Relaxed structures: HfTi4C5

One point defect at a time was put into HfTi4C5: C vacancy (next to 1 Hf and 5 Ti); Ti vacancy; Hf vacancy. The perfect cell has 40 atoms. Its lattice was held, and the atoms relaxed.

A neutral C vacancy (next to 1 Hf and 5 Ti) in HfTi4C5 (I4/m), 40-atom cell, relaxed in r2SCAN:
39
Lattice="0 -6.9508 -4.4065 -6.9508 0 4.4065 -6.9508 0 -4.4065" pbc="T T T"
C -9.079 -6.243 -6.609
C -6.247 -4.81 -6.623
Ti -9.047 -6.25 -4.406
Ti -2.092 -6.255 -4.406
C -11.14 -5.598 -4.406
C -4.184 -5.615 -4.406
Ti -6.27 -4.871 -4.406
C -8.325 -4.172 -4.406
Hf -10.379 -3.483 -4.406
C -5.601 -2.771 -4.406
Ti -7.662 -2.101 -4.406
Ti -5.568 -2.788 -2.312
C -9.079 -6.243 -2.204
Ti -11.113 -5.545 -2.22
Ti -4.162 -5.545 -2.186
C -6.247 -4.81 -2.19
Ti -8.3 -4.173 -2.188
Ti -1.35 -4.173 -2.219
C -10.459 -3.475 -2.209
C -3.509 -3.475 -2.198
C -7.637 -2.135 -2.192
Ti -9.758 -1.369 -2.218
Ti -2.807 -1.369 -2.188
C -4.822 -0.727 -2.192
Hf -6.952 -0.025 -2.19
Ti -12.518 -2.788 -2.095
C -6.938 -6.925 0
Ti -6.28 -4.976 0
C -8.28 -4.167 0
Hf -10.411 -3.483 0
Ti -7.747 -2.066 0
C -9.689 -1.357 0
C -2.771 -1.35 0
Ti -11.794 -0.681 0
Ti -4.814 -0.581 0
C -6.932 -0.008 0
C -7.637 -2.135 2.192
C -4.822 -0.727 2.192
Hf -6.952 -0.025 2.19

A neutral C vacancy (next to 1 Hf and 5 Ti) in HfTi4C5 (I4/m), 40-atom cell, relaxed in PBEsol:
39
Lattice="0 -6.8973 -4.3707 -6.8973 0 4.3707 -6.8973 0 -4.3707" pbc="T T T"
C -9.01 -6.194 -6.555
C -6.196 -4.774 -6.569
Ti -8.977 -6.201 -4.371
Ti -2.076 -6.203 -4.371
C -11.054 -5.557 -4.371
C -4.154 -5.572 -4.371
Ti -6.218 -4.829 -4.371
C -8.261 -4.142 -4.371
Hf -10.307 -3.454 -4.371
C -5.559 -2.748 -4.371
Ti -7.602 -2.083 -4.371
Ti -5.525 -2.763 -2.286
C -9.01 -6.194 -2.186
Ti -11.032 -5.506 -2.2
Ti -4.134 -5.506 -2.171
C -6.196 -4.774 -2.173
Ti -8.243 -4.143 -2.173
Ti -1.346 -4.143 -2.198
C -10.373 -3.447 -2.19
C -3.476 -3.447 -2.181
C -7.582 -2.12 -2.175
Ti -9.676 -1.361 -2.198
Ti -2.779 -1.361 -2.173
C -4.785 -0.72 -2.174
Hf -6.899 -0.022 -2.174
Ti -12.422 -2.763 -2.085
C -6.886 -6.876 0
Ti -6.228 -4.933 0
C -8.214 -4.139 0
Hf -10.333 -3.454 0
Ti -7.68 -2.052 0
C -9.616 -1.344 0
C -2.749 -1.337 0
Ti -11.705 -0.682 0
Ti -4.779 -0.585 0
C -6.881 -0.011 0
C -7.582 -2.12 2.175
C -4.785 -0.72 2.174
Hf -6.899 -0.022 2.174

A neutral Ti vacancy in HfTi4C5 (I4/m), 40-atom cell, relaxed in r2SCAN:
39
Lattice="0 -6.9508 -4.4065 -6.9508 0 4.4065 -6.9508 0 -4.4065" pbc="T T T"
Hf -6.91 -6.925 -6.61
C -9.071 -6.242 -6.61
C -6.336 -4.776 -6.61
C -11.135 -5.621 -4.5
Ti -9.067 -6.256 -4.376
Ti -2.116 -6.256 -4.437
Ti -6.248 -4.859 -4.432
C -8.315 -4.18 -4.395
Hf -10.436 -3.5 -4.374
C -5.609 -2.796 -4.416
Ti -7.643 -2.098 -4.406
C -4.184 -5.621 -4.313
C -9.018 -6.247 -2.203
Ti -4.166 -5.58 -2.203
C -6.248 -4.825 -2.203
Ti -8.35 -4.181 -2.203
Ti -1.399 -4.156 -2.203
C -3.475 -3.477 -2.203
C -10.397 -3.337 -2.203
Ti -12.507 -2.8 -2.203
Ti -5.584 -2.804 -2.203
C -7.648 -2.117 -2.203
Ti -9.714 -1.359 -2.203
Ti -2.806 -1.36 -2.203
C -4.836 -0.813 -2.203
Ti -6.248 -4.859 0.026
C -8.315 -4.18 -0.012
Hf -10.436 -3.5 -0.033
C -5.609 -2.796 0.01
Ti -7.643 -2.098 0
C -9.72 -1.335 0.015
C -2.77 -1.335 -0.015
Ti -11.793 -0.68 0.031
Ti -4.843 -0.68 -0.031
C -13.876 -0.001 0.006
C -6.925 -0.001 -0.006
C -7.659 -2.125 2.203
C -4.826 -0.702 2.203
Hf -6.93 -0.014 2.203

A neutral Ti vacancy in HfTi4C5 (I4/m), 40-atom cell, relaxed in PBEsol:
39
Lattice="0 -6.8973 -4.3707 -6.8973 0 4.3707 -6.8973 0 -4.3707" pbc="T T T"
Hf -6.857 -6.873 -6.556
C -9.003 -6.195 -6.556
C -6.27 -4.741 -6.556
C -11.052 -5.579 -4.453
Ti -2.094 -6.207 -4.395
Ti -6.199 -4.823 -4.392
C -8.246 -4.15 -4.361
C -5.565 -2.768 -4.379
Ti -7.588 -2.08 -4.37
Ti -8.991 -6.207 -4.347
C -4.154 -5.579 -4.288
Hf -10.354 -3.472 -4.342
C -8.968 -6.194 -2.185
Ti -4.137 -5.535 -2.185
C -6.198 -4.785 -2.185
Ti -8.283 -4.147 -2.185
Ti -1.387 -4.127 -2.185
C -3.447 -3.451 -2.185
C -10.321 -3.327 -2.185
Ti -12.412 -2.771 -2.185
Ti -5.539 -2.778 -2.185
C -7.591 -2.102 -2.185
Ti -2.778 -1.355 -2.185
Ti -9.637 -1.349 -2.185
C -4.793 -0.793 -2.185
Ti -6.199 -4.823 0.022
C -8.246 -4.15 -0.01
Hf -10.354 -3.472 -0.029
C -5.565 -2.768 0.009
Ti -7.588 -2.08 0
C -9.645 -1.328 0.012
C -2.747 -1.328 -0.012
Ti -11.705 -0.683 0.025
Ti -4.808 -0.683 -0.025
C -13.775 0 0.005
C -6.878 0 -0.005
C -7.602 -2.11 2.185
C -4.789 -0.699 2.185
Hf -6.883 -0.011 2.185

A neutral Hf vacancy in HfTi4C5 (I4/m), 40-atom cell, relaxed in r2SCAN:
{"group": "I4/m", "cell": {"a": 9.83, "c": 8.813}, "sites": [["C", "4c", 0, 0.5, 0], ["C", "4e", 0, 0, 0.2519], ["C", "8h", 0.102, 0.7963, 0.5], ["C", "8h", 0.1056, 0.7923, 0], ["C", "16i", 0.1005, 0.2942, 0.2484], ["Hf", "2b", 0, 0, 0.5], ["Hf", "4d", 0, 0.5, 0.25], ["Ti", "8h", 0.0987, 0.2987, 0.5], ["Ti", "8h", 0.1005, 0.2941, 0], ["Ti", "16i", 0.0996, 0.8022, 0.2444]]}

A neutral Hf vacancy in HfTi4C5 (I4/m), 40-atom cell, relaxed in PBEsol:
{"group": "I4/m", "cell": {"a": 9.754, "c": 8.741}, "sites": [["C", "4c", 0, 0.5, 0], ["C", "4e", 0, 0, 0.2503], ["C", "8h", 0.1019, 0.7959, 0.5], ["C", "8h", 0.1045, 0.7937, 0], ["C", "16i", 0.101, 0.2944, 0.2487], ["Hf", "2b", 0, 0, 0.5], ["Hf", "4d", 0, 0.5, 0.25], ["Ti", "8h", 0.0991, 0.2988, 0.5], ["Ti", "8h", 0.1002, 0.2945, 0], ["Ti", "16i", 0.0996, 0.8016, 0.2453]]}
